Trigonal Ce2NAs from first principles

This crystal was derived from La2NAs (P3m1; itself made from AlN by substitution) by replacing La by Ce.

Method
Structure relaxed by PBEsol in the program VASP. Relaxed separately: the machine-learned potential PET-OMat-S.

Computing times, on virtual CPUs of a shared server
Method | k-points | One run
PBEsol (VASP) | 8×8×4 | 2.7 min on 2 CPUs
r2SCAN (VASP) | 8×8×4 | 41 min on 1 CPU
PET-OMat-S | n/a | under 1 s on 1 CPU
One run is the wall time to compute the 4-atom cell from scratch, at fixed geometry with those k-points, plus any analysis of its bands, orbitals and charges, which differs between methods.

A machine-learned potential finds that this structure, once disturbed, distorts and gains at least 225 meV per atom. PBEsol: Without U the 4f levels lie too near the Fermi level. Bulk Ce2NAs was computed with parallel spins. At its relaxed geometry under PBEsol, the lower of two antiparallel starts ends within 15 meV per magnetic atom, so the true order is left open.

Structure
Trigonal, P3m1 (No. 156), with a = 3.970 Å, c = 7.328 Å
N 1a (0, 0, 0.380)
As 1b (1/3, 2/3, 0.848)
Ce 1b (1/3, 2/3, 0.465), 1a (0, 0, 0.067)

Stability
At 0 K, PET-OMat-S finds it unstable against strain.

Properties
Property | Method and value
Formation energy (eV/atom) | PBEsol gives −0.874, PET-OMat-S gives −0.968
Spin moment per atom (μB) | PBEsol gives 0.50
Volume per atom (Å³) | PBEsol gives 25.00, PET-OMat-S gives 26.25

It has no band gap in PBEsol. PBEsol in the program GPAW has no result, as it didn't converge within the allowed steps.